Relaxed structures: CsBr

In CsBr, every Br atom was replaced by F, Cl or I. Each began in the structure of CsBr, and the atoms and the lattice relaxed within its symmetry.

CsCl (Fm-3m), held on the lattice of CsBr, relaxed in PBEsol (VASP):
{"group": "Fm-3m", "cell": {"a": 7.202}, "sites": [["Cl", "4b", 0, 0, 0.5], ["Cs", "4a", 0, 0, 0]]}
